Crystal record: Ce2RuFeSi2 (P-4m2)

The starting structure is that of CeFeSi (P4/nmm), with half of the Fe replaced by Ru in one ordered arrangement.

Method
Structure relaxed by PBEsol in the program VASP. Also run on that structure: LDA (GPAW). Relaxed separately: the machine-learned potential PET-OMat-S.

Computing times, on virtual CPUs of a shared server
Method | k-points | One run
PBEsol (VASP) | 9×9×6 | not given
LDA (GPAW) | 9×9×6 | 2.4 min on 8 CPUs
PET-OMat-S | n/a | under 1 s on 1 CPU
One run is the wall time to compute the 6-atom cell from scratch, at fixed geometry with those k-points, plus any analysis of its bands, orbitals and charges, which differs between methods.

The density of states is a broadened average over interpolated bands, and can be 20% or more from the value at the Fermi level itself. The orbitals' densities at the program's own Fermi level add up to more than the PBEsol density of states. Two such values in three are over 10% too low, and some by half. PBEsol: The 4f electrons are frozen in the core as in Lu3+, so there are no 4f levels or moments; without U the 4f levels lie too near the Fermi level. The spins were started parallel, and another order may lie lower.

Structure
The crystal is tetragonal (P-4m2). Its primitive cell in POSCAR format:
Ce2RuFeSi2
1.0
0 -4.0773 0
4.0773 0 0
0 0 6.6201
Si Fe Ru Ce
2 1 1 2
Direct
0.5 0 0.8145
0 0.5 0.1855
0 0 0
0.5 0.5 0
0.5 0 0.3183
0 0.5 0.6817

Properties
Formation energy (eV/atom): PBEsol gives −0.663, PET-OMat-S gives −0.659
Spin moment per atom (μB): PBEsol gives 0.09, LDA gives 0.03
Volume per atom (Å³): PBEsol gives 18.34, PET-OMat-S gives 19.13
Bulk modulus (GPa): PET-OMat-S gives 77
Density of states at E_F (states/eV per atom): PBEsol gives 1.49, LDA gives 1.63

It has no band gap in PBEsol, and the states at the Fermi level are mainly Ce f.

Stability
At 0 K, PET-OMat-S finds no imaginary vibration in a supercell of 48 atoms.